Relaxed structures: HgZn2CdSSe3

Biaxial strain was applied to HgZn2CdSSe3 in the (001) plane. Positive strain is tensile. Indices refer to the conventional cell of the ordered crystal (Cm). The atoms and the rest of the lattice relaxed, so that the only stress is the imposed one.

HgZn2CdSSe3 (Cm), relaxed in AM05 (VASP):
{"group": "Cm", "cell": {"a": 13.676, "b": 4.087, "c": 7.166, "beta": 99.74}, "sites": [["Cd", "2a", 0.0108, 0, 0.0125], ["Hg", "2a", 0.2466, 0, 0.7543], ["S", "2a", 0.1989, 0, 0.0851], ["Se", "2a", 0.1759, 0.5, 0.5361], ["Se", "2a", 0.4311, 0.5, 0.3228], ["Se", "2a", 0.4433, 0, 0.8018], ["Zn", "2a", 0.2491, 0.5, 0.2443], ["Zn", "2a", 0.4943, 0, 0.4931]]}

HgZn2CdSSe3 (Cm), relaxed in BEEF-vdW (VASP):
{"group": "Cm", "cell": {"a": 13.981, "b": 4.174, "c": 7.341, "beta": 99.71}, "sites": [["Cd", "2a", 0.0112, 0, 0.0138], ["Hg", "2a", 0.2468, 0, 0.7534], ["S", "2a", 0.199, 0, 0.0862], ["Se", "2a", 0.175, 0.5, 0.5338], ["Se", "2a", 0.4307, 0.5, 0.3229], ["Se", "2a", 0.4444, 0, 0.8025], ["Zn", "2a", 0.2491, 0.5, 0.2439], ["Zn", "2a", 0.4938, 0, 0.4934]]}

HgZn2CdSSe3 (Cm), -1.5% biaxial strain in the (001) plane, relaxed in HSE06 (our DFT code):
{"group": "Cm", "cell": {"a": 13.555, "b": 4.054, "c": 7.299, "beta": 98.83}, "sites": [["Cd", "2a", 0.0094, 0, 0.0127], ["Hg", "2a", 0.246, 0, 0.7546], ["S", "2a", 0.1987, 0, 0.0822], ["Se", "2a", 0.1774, 0.5, 0.5374], ["Se", "2a", 0.4319, 0.5, 0.3226], ["Se", "2a", 0.4435, 0, 0.8018], ["Zn", "2a", 0.2487, 0.5, 0.2439], ["Zn", "2a", 0.4945, 0, 0.4947]]}

HgZn2CdSSe3 (Cm), -1.5% biaxial strain in the (001) plane, relaxed in PBEsol (our DFT code):
{"group": "Cm", "cell": {"a": 13.41, "b": 4.005, "c": 7.235, "beta": 98.71}, "sites": [["Cd", "2a", 0.0099, 0, 0.0137], ["Hg", "2a", 0.2457, 0, 0.7557], ["S", "2a", 0.1993, 0, 0.0838], ["Se", "2a", 0.1768, 0.5, 0.5354], ["Se", "2a", 0.4314, 0.5, 0.3229], ["Se", "2a", 0.4441, 0, 0.801], ["Zn", "2a", 0.2485, 0.5, 0.2436], ["Zn", "2a", 0.4942, 0, 0.4939]]}

HgZn2CdSSe3 (Cm), -1.5% biaxial strain in the (001) plane, relaxed in r2SCAN (our DFT code):
{"group": "Cm", "cell": {"a": 13.504, "b": 4.03, "c": 7.293, "beta": 98.68}, "sites": [["Cd", "2a", 0.0097, 0, 0.0139], ["Hg", "2a", 0.2456, 0, 0.7551], ["S", "2a", 0.1996, 0, 0.0844], ["Se", "2a", 0.1764, 0.5, 0.5343], ["Se", "2a", 0.4313, 0.5, 0.3234], ["Se", "2a", 0.4444, 0, 0.8006], ["Zn", "2a", 0.2489, 0.5, 0.2441], ["Zn", "2a", 0.4941, 0, 0.4941]]}

HgZn2CdSSe3 (Cm), -1.5% biaxial strain in the (001) plane, relaxed in BEEF-vdW (VASP):
{"group": "Cm", "cell": {"a": 13.771, "b": 4.112, "c": 7.437, "beta": 98.72}, "sites": [["Cd", "2a", 0.0099, 0, 0.0142], ["Hg", "2a", 0.246, 0, 0.7547], ["S", "2a", 0.1993, 0, 0.0854], ["Se", "2a", 0.176, 0.5, 0.5337], ["Se", "2a", 0.4311, 0.5, 0.3231], ["Se", "2a", 0.4451, 0, 0.8012], ["Zn", "2a", 0.2487, 0.5, 0.2438], ["Zn", "2a", 0.4939, 0, 0.4939]]}

HgZn2CdSSe3 (Cm), -0.75% biaxial strain in the (001) plane, relaxed in HSE06 (our DFT code):
{"group": "Cm", "cell": {"a": 13.658, "b": 4.085, "c": 7.251, "beta": 99.32}, "sites": [["Cd", "2a", 0.0099, 0, 0.0124], ["Hg", "2a", 0.2463, 0, 0.754], ["S", "2a", 0.1985, 0, 0.0828], ["Se", "2a", 0.177, 0.5, 0.5376], ["Se", "2a", 0.4316, 0.5, 0.3225], ["Se", "2a", 0.4432, 0, 0.8023], ["Zn", "2a", 0.249, 0.5, 0.244], ["Zn", "2a", 0.4945, 0, 0.4943]]}

HgZn2CdSSe3 (Cm), -0.75% biaxial strain in the (001) plane, relaxed in PBEsol (our DFT code):
{"group": "Cm", "cell": {"a": 13.512, "b": 4.035, "c": 7.185, "beta": 99.21}, "sites": [["Cd", "2a", 0.0105, 0, 0.0134], ["Hg", "2a", 0.2461, 0, 0.7551], ["S", "2a", 0.1992, 0, 0.0844], ["Se", "2a", 0.1763, 0.5, 0.5356], ["Se", "2a", 0.4312, 0.5, 0.3228], ["Se", "2a", 0.4438, 0, 0.8016], ["Zn", "2a", 0.2488, 0.5, 0.2437], ["Zn", "2a", 0.4942, 0, 0.4935]]}

HgZn2CdSSe3 (Cm), -0.75% biaxial strain in the (001) plane, relaxed in r2SCAN (our DFT code):
{"group": "Cm", "cell": {"a": 13.607, "b": 4.061, "c": 7.243, "beta": 99.19}, "sites": [["Cd", "2a", 0.0104, 0, 0.0137], ["Hg", "2a", 0.2461, 0, 0.7545], ["S", "2a", 0.1994, 0, 0.085], ["Se", "2a", 0.1759, 0.5, 0.5345], ["Se", "2a", 0.4311, 0.5, 0.3233], ["Se", "2a", 0.444, 0, 0.8012], ["Zn", "2a", 0.2491, 0.5, 0.2442], ["Zn", "2a", 0.4941, 0, 0.4936]]}

HgZn2CdSSe3 (Cm), -0.75% biaxial strain in the (001) plane, relaxed in BEEF-vdW (VASP):
{"group": "Cm", "cell": {"a": 13.876, "b": 4.143, "c": 7.388, "beta": 99.21}, "sites": [["Cd", "2a", 0.0106, 0, 0.014], ["Hg", "2a", 0.2464, 0, 0.754], ["S", "2a", 0.1991, 0, 0.0858], ["Se", "2a", 0.1755, 0.5, 0.5337], ["Se", "2a", 0.4309, 0.5, 0.3231], ["Se", "2a", 0.4447, 0, 0.8019], ["Zn", "2a", 0.2489, 0.5, 0.2438], ["Zn", "2a", 0.4938, 0, 0.4937]]}

HgZn2CdSSe3 (Cm), +0.75% biaxial strain in the (001) plane, relaxed in HSE06 (our DFT code):
{"group": "Cm", "cell": {"a": 13.865, "b": 4.147, "c": 7.156, "beta": 100.35}, "sites": [["Cd", "2a", 0.0109, 0, 0.0118], ["Hg", "2a", 0.247, 0, 0.753], ["S", "2a", 0.1982, 0, 0.0838], ["Se", "2a", 0.1762, 0.5, 0.538], ["Se", "2a", 0.4313, 0.5, 0.3223], ["Se", "2a", 0.4425, 0, 0.8033], ["Zn", "2a", 0.2494, 0.5, 0.2443], ["Zn", "2a", 0.4945, 0, 0.4936]]}

HgZn2CdSSe3 (Cm), +0.75% biaxial strain in the (001) plane, relaxed in PBEsol (our DFT code):
{"group": "Cm", "cell": {"a": 13.716, "b": 4.096, "c": 7.086, "beta": 100.28}, "sites": [["Cd", "2a", 0.4884, 0.5, 0.9872], ["Hg", "2a", 0.2531, 0.5, 0.246], ["S", "2a", 0.3012, 0.5, 0.9144], ["Se", "2a", 0.0569, 0.5, 0.1974], ["Se", "2a", 0.0693, 0, 0.6775], ["Se", "2a", 0.3246, 0, 0.4641], ["Zn", "2a", 0.0057, 0.5, 0.5074], ["Zn", "2a", 0.2508, 0, 0.756]]}

HgZn2CdSSe3 (Cm), +0.75% biaxial strain in the (001) plane, relaxed in r2SCAN (our DFT code):
{"group": "Cm", "cell": {"a": 13.813, "b": 4.123, "c": 7.144, "beta": 100.25}, "sites": [["Cd", "2a", 0.0115, 0, 0.0133], ["Hg", "2a", 0.247, 0, 0.7532], ["S", "2a", 0.1991, 0, 0.086], ["Se", "2a", 0.1749, 0.5, 0.5348], ["Se", "2a", 0.4306, 0.5, 0.323], ["Se", "2a", 0.4434, 0, 0.8023], ["Zn", "2a", 0.2495, 0.5, 0.2446], ["Zn", "2a", 0.494, 0, 0.4928]]}

HgZn2CdSSe3 (Cm), +0.75% biaxial strain in the (001) plane, relaxed in BEEF-vdW (VASP):
{"group": "Cm", "cell": {"a": 14.086, "b": 4.205, "c": 7.294, "beta": 100.22}, "sites": [["Cd", "2a", 0.4883, 0.5, 0.9865], ["Hg", "2a", 0.2529, 0.5, 0.2472], ["S", "2a", 0.3011, 0.5, 0.9133], ["Se", "2a", 0.0558, 0.5, 0.1969], ["Se", "2a", 0.0695, 0, 0.6772], ["Se", "2a", 0.3254, 0, 0.4661], ["Zn", "2a", 0.0063, 0.5, 0.5068], ["Zn", "2a", 0.2507, 0, 0.756]]}

HgZn2CdSSe3 (Cm), +1.5% biaxial strain in the (001) plane, relaxed in HSE06 (our DFT code):
{"group": "Cm", "cell": {"a": 13.968, "b": 4.178, "c": 7.11, "beta": 100.89}, "sites": [["Cd", "2a", 0.4886, 0.5, 0.9885], ["Hg", "2a", 0.2527, 0.5, 0.2475], ["S", "2a", 0.3019, 0.5, 0.9157], ["Se", "2a", 0.0578, 0.5, 0.1962], ["Se", "2a", 0.0689, 0, 0.6779], ["Se", "2a", 0.3242, 0, 0.4619], ["Zn", "2a", 0.0056, 0.5, 0.5068], ["Zn", "2a", 0.2504, 0, 0.7555]]}

HgZn2CdSSe3 (Cm), +1.5% biaxial strain in the (001) plane, relaxed in PBEsol (our DFT code):
{"group": "Cm", "cell": {"a": 13.818, "b": 4.127, "c": 7.038, "beta": 100.85}, "sites": [["Cd", "2a", 0.0121, 0, 0.0126], ["Hg", "2a", 0.2473, 0, 0.7534], ["S", "2a", 0.1987, 0, 0.0861], ["Se", "2a", 0.175, 0.5, 0.536], ["Se", "2a", 0.4305, 0.5, 0.3223], ["Se", "2a", 0.4428, 0, 0.8031], ["Zn", "2a", 0.2494, 0.5, 0.2442], ["Zn", "2a", 0.4942, 0, 0.4922]]}

HgZn2CdSSe3 (Cm), +1.5% biaxial strain in the (001) plane, relaxed in r2SCAN (our DFT code):
{"group": "Cm", "cell": {"a": 13.916, "b": 4.153, "c": 7.096, "beta": 100.81}, "sites": [["Cd", "2a", 0.0121, 0, 0.0131], ["Hg", "2a", 0.2474, 0, 0.7527], ["S", "2a", 0.199, 0, 0.0865], ["Se", "2a", 0.1745, 0.5, 0.5349], ["Se", "2a", 0.4304, 0.5, 0.3228], ["Se", "2a", 0.4432, 0, 0.8029], ["Zn", "2a", 0.2496, 0.5, 0.2447], ["Zn", "2a", 0.4939, 0, 0.4924]]}

HgZn2CdSSe3 (Cm), +1.5% biaxial strain in the (001) plane, relaxed in AM05 (VASP):
{"group": "Cm", "cell": {"a": 13.881, "b": 4.149, "c": 7.074, "beta": 100.8}, "sites": [["Cd", "2a", 0.4883, 0.5, 0.988], ["Hg", "2a", 0.2528, 0.5, 0.2469], ["S", "2a", 0.3014, 0.5, 0.9139], ["Se", "2a", 0.0573, 0.5, 0.1971], ["Se", "2a", 0.0692, 0, 0.6775], ["Se", "2a", 0.3249, 0, 0.4636], ["Zn", "2a", 0.0057, 0.5, 0.5076], ["Zn", "2a", 0.2505, 0, 0.7554]]}

HgZn2CdSSe3 (Cm), +1.5% biaxial strain in the (001) plane, relaxed in BEEF-vdW (VASP):
{"group": "Cm", "cell": {"a": 14.191, "b": 4.237, "c": 7.248, "beta": 100.75}, "sites": [["Cd", "2a", 0.4878, 0.5, 0.9868], ["Hg", "2a", 0.2526, 0.5, 0.2477], ["S", "2a", 0.3012, 0.5, 0.9128], ["Se", "2a", 0.0561, 0.5, 0.1963], ["Se", "2a", 0.0697, 0, 0.6775], ["Se", "2a", 0.3258, 0, 0.466], ["Zn", "2a", 0.0064, 0.5, 0.5071], ["Zn", "2a", 0.2505, 0, 0.7558]]}

HgZn2CdSSe3 (Cm), +1.5% biaxial strain in the (001) plane, other dimensions held, relaxed in HSE06 (our DFT code):
{"group": "Cm", "cell": {"a": 13.968, "b": 4.178, "c": 7.207, "beta": 99.97}, "sites": [["Cd", "2a", 0.4891, 0.5, 0.9893], ["Hg", "2a", 0.253, 0.5, 0.2475], ["S", "2a", 0.3021, 0.5, 0.9163], ["Se", "2a", 0.0576, 0.5, 0.1965], ["Se", "2a", 0.0686, 0, 0.6776], ["Se", "2a", 0.3237, 0, 0.4611], ["Zn", "2a", 0.0055, 0.5, 0.5063], ["Zn", "2a", 0.2504, 0, 0.7554]]}

HgZn2CdSSe3 (Cm), +1.5% biaxial strain in the (001) plane, other dimensions held, relaxed in PBEsol (our DFT code):
{"group": "Cm", "cell": {"a": 13.818, "b": 4.127, "c": 7.138, "beta": 99.88}, "sites": [["Cd", "2a", 0.4885, 0.5, 0.9883], ["Hg", "2a", 0.253, 0.5, 0.2466], ["S", "2a", 0.3015, 0.5, 0.9145], ["Se", "2a", 0.0571, 0.5, 0.1971], ["Se", "2a", 0.0691, 0, 0.6774], ["Se", "2a", 0.3245, 0, 0.4632], ["Zn", "2a", 0.0057, 0.5, 0.5073], ["Zn", "2a", 0.2506, 0, 0.7557]]}

HgZn2CdSSe3 (Cm), +1.5% biaxial strain in the (001) plane, other dimensions held, relaxed in r2SCAN (our DFT code):
{"group": "Cm", "cell": {"a": 13.915, "b": 4.153, "c": 7.197, "beta": 99.85}, "sites": [["Cd", "2a", 0.0115, 0, 0.0122], ["Hg", "2a", 0.2469, 0, 0.7527], ["S", "2a", 0.1989, 0, 0.0861], ["Se", "2a", 0.175, 0.5, 0.5357], ["Se", "2a", 0.4307, 0.5, 0.3231], ["Se", "2a", 0.4433, 0, 0.8026], ["Zn", "2a", 0.2497, 0.5, 0.2448], ["Zn", "2a", 0.494, 0, 0.4929]]}

HgZn2CdSSe3 (Cm), +1.5% biaxial strain in the (001) plane, other dimensions held, relaxed in BEEF-vdW (VASP):
{"group": "Cm", "cell": {"a": 14.191, "b": 4.237, "c": 7.344, "beta": 99.85}, "sites": [["Cd", "2a", 0.4882, 0.5, 0.9874], ["Hg", "2a", 0.2528, 0.5, 0.2479], ["S", "2a", 0.3013, 0.5, 0.9133], ["Se", "2a", 0.0558, 0.5, 0.1965], ["Se", "2a", 0.0694, 0, 0.6772], ["Se", "2a", 0.3254, 0, 0.4653], ["Zn", "2a", 0.0063, 0.5, 0.5067], ["Zn", "2a", 0.2506, 0, 0.7557]]}
